Computed properties of Au3Ag2 (C2/m)

The starting structure is a calculated one from the Alexandria database (agm003194873).

Method
Our DFT code relaxed the cell in r2SCAN, with our DFT code's soft PAW datasets, plane waves to 500 eV, Gaussian smearing of 0.1 eV. A copy was also relaxed with PBEsol (our DFT code) and the machine-learned potential SevenNet-l3i5.

Computing times, on virtual CPUs of a shared AMD EPYC server
Method | k-points | One run
r2SCAN (our DFT code) | 14×14×14 | 2.2 min on 2 CPUs
PBEsol (our DFT code) | 14×14×14 | 96 s on 2 CPUs
MGGAC (VASP) | 14×14×14 | not given
r2SCAN+rVV10 (our DFT code) | 14×14×14 | 70 s on 2 CPUs
HSE06 (our DFT code) | 11×11×11 | 46 s on 16 CPUs
SevenNet-l3i5 | n/a | under 1 s on 1 CPU
One run is the wall time to compute the 5-atom cell from scratch, at fixed geometry with those k-points, plus any analysis of its bands, orbitals and charges, which differs between methods.

The density of states is a broadened average over interpolated bands, and can be 20% or more from the value at the Fermi level itself.

Structure
The crystal is monoclinic (C2/m). Its primitive cell in extended XYZ format, in Å:
5
Lattice="-2.9116 0 0 1.4558 4.8136 0.0008 1.4558 1.3249 -6.2143" pbc="T T T"
Ag -1.456 2.195 -1.251
Ag 1.456 3.944 -4.962
Au 0 0 0
Au 0 4.379 -2.469
Au 0 1.759 -3.744

Properties
Property | r2SCAN | PBEsol | SevenNet-l3i5
Formation energy (eV/atom) | −0.061 | −0.047 | −0.042
Volume per atom (Å³) | 17.42 | 16.84 | 18.08
Bulk modulus (GPa) | n/a | 151 | 117
Density of states at E_F (states/eV per atom) | 0.25 | 0.26 | n/a
Shear modulus (GPa) | n/a | 32 | 18
Debye temperature from elasticity (K) | n/a | 188 | 141
Highest phonon at Γ (cm⁻¹) | 149 | 159 | 137

It has no band gap in r2SCAN. It has none in HSE06 either.

Experiment
A sample of this composition has been made, with a cell that fits Fm-3m (McKeehan, 1922).

Stability
At 0 K, r2SCAN finds no imaginary vibration at the zone centre.